NiZnVO4 (Cmcm)

The starting structure is that of CuCdVO4 (Cmcm), with Cu replaced by Ni, and Cd replaced by Zn.

VASP relaxed the atoms and the lattice in PBE+U, with PBE PAW potentials (O, V_pv, Ni_pv, Zn), a 520 eV cutoff, Gaussian smearing of 0.05 eV, U = 3.25 eV on V d, U = 6.2 eV on Ni d and 5×4×3 k-points along the computed cell's own vectors. r2SCAN was run once at that geometry, with no U, from the same starting spins. The spins are collinear and spin–orbit coupling is left out, so no moment has an orbital part. An atom's moment is the part within a sphere round it, so the atoms' moments needn't add up to the cell's. In a test, such moments on V to Ni lay typically 0.2 to 0.4 μB from measured ordered moments. In a test, a search of spin orders like the one below ended with antiparallel spins for three in four known antiferromagnets, and with parallel ones for seven in eight ferromagnets.

Computing times, on virtual CPUs of a shared server
Method | k-points | Work | Runs | Total CPU time
PBE+U (VASP) | 5×4×3 | 1 cell of 28 atoms, relaxed | 32 | 57 h
r2SCAN (VASP) | 5×4×3 | 1 cell of 28 atoms, fixed geometry | 1 | 5 h
A total includes any relaxation, mostly from another method's geometry, and further runs for band edges, spin states, other properties or references, whose cells and meshes can differ.

The PBE+U formation energy is against the pure elements, each relaxed by the same method but with no U on V or Ni. It includes the fitted corrections of Wang et al. (2021) that the Materials Project uses: −0.687 eV for each O, −1.700 eV for each V and −2.541 eV for each Ni. In a test on known compounds, such values lay typically 0.05 eV per atom from measured enthalpies, and over 0.18 in one case of ten. It doesn't show whether the crystal is stable against other compounds.

Net spin moment of the 28-atom cell: PBE+U gives 0.00 μB, r2SCAN gives 0.01 μB
Formation energy: PBE+U gives −1.750 eV/atom
Volume: PBE+U gives 11.72 Å³ per atom

In PBE+U the state given has antiparallel spins that cancel, and a gap at the computed k-points. Its spins started with sizes of 3 μB on V and 1 μB on Ni. The cell was doubled to hold this order. The crystal was first relaxed from a start with parallel spins, and two other patterns of signs were then tried at that geometry. The lower lay 4 meV per atom of Ni or V below the first state, so it was relaxed in its turn and is the one given. The first had parallel spins, with a net moment of 12.00 μB for this cell. So small a difference leaves the true order open. The relaxation kept the symmetry of the atoms and their starting spins. Any distortions of under 0.02 Å were then averaged out.

The crystal is orthorhombic (Cmcm). Its 28-atom cell in JSON:
{"lattice_angstrom": [[-2.8777, 4.3782, 0.0], [0.0, 0.0, -6.5118], [-8.6331, -4.3781, 0.0]], "species": ["O", "O", "O", "O", "O", "O", "O", "O", "O", "O", "O", "O", "O", "O", "O", "O", "V", "V", "V", "V", "Ni", "Ni", "Ni", "Ni", "Zn", "Zn", "Zn", "Zn"], "fractional": [[0.1411, 0.9831, 0.6196], [0.3589, 0.4831, 0.8804], [0.3589, 0.0169, 0.8804], [0.1411, 0.5169, 0.6196], [0.8828, 0.75, 0.8666], [0.6172, 0.25, 0.6334], [0.6416, 0.75, 0.6253], [0.8584, 0.25, 0.8747], [0.6411, 0.9831, 0.1196], [0.8589, 0.4831, 0.3804], [0.8589, 0.0169, 0.3804], [0.6411, 0.5169, 0.1196], [0.3828, 0.75, 0.3666], [0.1172, 0.25, 0.1334], [0.1416, 0.75, 0.1253], [0.3584, 0.25, 0.3747], [0.9829, 0.75, 0.6724], [0.5171, 0.25, 0.8276], [0.4829, 0.75, 0.1724], [0.0171, 0.25, 0.3276], [0.5093, 0.75, 0.8302], [0.9907, 0.25, 0.6698], [0.0093, 0.75, 0.3302], [0.4907, 0.25, 0.1698], [0.0, 0.0, 0.0], [0.0, 0.5, 0.0], [0.5, 0.0, 0.5], [0.5, 0.5, 0.5]]}

Spin moments in μB, in the same order of atoms:
PBE+U: −0.02 −0.02 −0.02 −0.02 0.04 0.04 0.04 0.04 0.02 0.02 0.02 0.02 −0.04 −0.04 −0.04 −0.04 1.01 1.01 −1.01 −1.01 1.79 1.79 −1.79 −1.79 0.00 0.00 0.00 0.00
r2SCAN: 0.00 0.00 0.00 0.00 0.08 0.08 0.08 0.08 0.00 0.00 0.00 0.00 −0.08 −0.08 −0.08 −0.08 0.85 0.85 −0.85 −0.85 1.58 1.58 −1.58 −1.58 0.00 0.00 0.00 0.00